Computed properties of PtPdCo2Si2Ge2 (Pm)

PtPdCo2Si2Ge2 was derived from PtPdNi2Si4 (Pm; itself made from PtSi by substitution) by replacing Ni by Co, then replacing 50% of the Si by Ge in an ordered pattern.

How was it computed?
We optimised the atoms and lattice with plane-wave PBE in our DFT code, keeping the symmetry. We then ran LAK (VASP) on the result. For comparison we relaxed it with the machine-learned potential MACE-MPA-0.

Computing times, on virtual CPUs of a shared Intel Xeon (Granite Rapids) server
Method | k-points | One run
PBE (our DFT code) | 7×11×7 | 6 min on 1 CPU
LAK (VASP) | 7×11×7 | not given
MACE-MPA-0 | n/a | under 1 s on 1 CPU
One run is the wall time to compute the 8-atom cell from scratch, at fixed geometry with those k-points, plus any analysis of its bands, orbitals and charges, which differs between methods.

The density of states is a broadened average over interpolated bands, and can be 20% or more from the value at the Fermi level itself. The properties listed below are for a state with no moment on Co.

Where are the atoms?
The crystal is monoclinic (Pm). Its primitive cell in extended XYZ format, in Å:
8
Lattice="0 -0.0788 5.38 3.4898 0 0 0 6.0468 -0.006" pbc="T T T"
Ge 0 0.413 3.839
Ge 0 2.528 0.859
Si 1.745 5.539 1.506
Si 1.745 3.467 4.487
Co 0 4.841 0.037
Co 1.745 1.1 5.371
Pd 0 4.204 2.708
Pt 1.745 1.78 2.688

What does the calculation predict?
Property | Method and value
Formation energy (eV/atom) | PBE gives −0.446, MACE-MPA-0 gives −0.454
Volume per atom (Å³) | PBE gives 14.19, MACE-MPA-0 gives 14.09
Bulk modulus (GPa) | MACE-MPA-0 gives 161
Density of states within 0.4 eV of E_F (states/eV per atom) | PBE gives 0.33, LAK gives 0.25

It has no band gap in PBE.

What is known of its stability?
At 0 K, MACE-MPA-0 finds no imaginary vibration in a supercell of 32 atoms. Its PBE energy of mixing from PtPdCo2Si4 and PtPdCo2Ge4 in the Pm structure is +25 meV/atom.